Relaxed structures: In2PAs

One point defect at a time was put into In2PAs: As-on-P antisite; As vacancy; In vacancy (next to 1 As and 3 P). The perfect cell has 28 atoms. Its lattice was held, and the atoms relaxed.

A neutral As-on-P antisite in In2PAs (R3m), 28-atom cell, relaxed in PBE (GPAW):
{"group": "R3", "cell": {"a": 11.333, "c": 21.004}, "sites": [["As", "3a", 0, 0, 0.1611], ["As", "3a", 0, 0, 0.6604], ["As", "9b", 0.0481, 0.2395, 0.8283], ["As", "9b", 0.1424, 0.7149, 0.1606], ["In", "3a", 0, 0, 0.2881], ["In", "3a", 0, 0, 0.7864], ["In", "9b", 0.0465, 0.2383, 0.9549], ["In", "9b", 0.0482, 0.2382, 0.4501], ["In", "9b", 0.1381, 0.7157, 0.2872], ["In", "9b", 0.1433, 0.7143, 0.7827], ["P", "9b", 0.0466, 0.2367, 0.3275], ["P", "9b", 0.1431, 0.7128, 0.6602]]}

A neutral As vacancy in In2PAs (R3m), 28-atom cell, relaxed in PBE (GPAW):
{"group": "R3", "cell": {"a": 11.333, "c": 21.004}, "sites": [["As", "9b", 0.062, 0.2492, 0.5386], ["As", "9b", 0.1402, 0.7246, 0.874], ["In", "3a", 0, 0, 0.0226], ["In", "3a", 0, 0, 0.496], ["In", "9b", 0.0488, 0.236, 0.6652], ["In", "9b", 0.056, 0.2435, 0.1672], ["In", "9b", 0.1395, 0.7113, 0.0015], ["In", "9b", 0.1772, 0.7031, 0.498], ["P", "3a", 0, 0, 0.3729], ["P", "9b", 0.0483, 0.242, 0.042], ["P", "9b", 0.1468, 0.7149, 0.3746]]}

A neutral In vacancy (next to 1 As and 3 P) in In2PAs (R3m), 28-atom cell, relaxed in PBE (GPAW):
{"group": "R3", "cell": {"a": 11.333, "c": 21.004}, "sites": [["As", "3a", 0, 0, 0.8917], ["As", "9b", 0.0488, 0.2398, 0.5416], ["As", "9b", 0.1428, 0.713, 0.8755], ["In", "3a", 0, 0, 0.4967], ["In", "9b", 0.0448, 0.2426, 0.6704], ["In", "9b", 0.0467, 0.2372, 0.1589], ["In", "9b", 0.1442, 0.7209, 0.0043], ["In", "9b", 0.1499, 0.7102, 0.499], ["P", "3a", 0, 0, 0.3742], ["P", "9b", 0.0444, 0.2252, 0.0371], ["P", "9b", 0.1416, 0.7112, 0.3749]]}
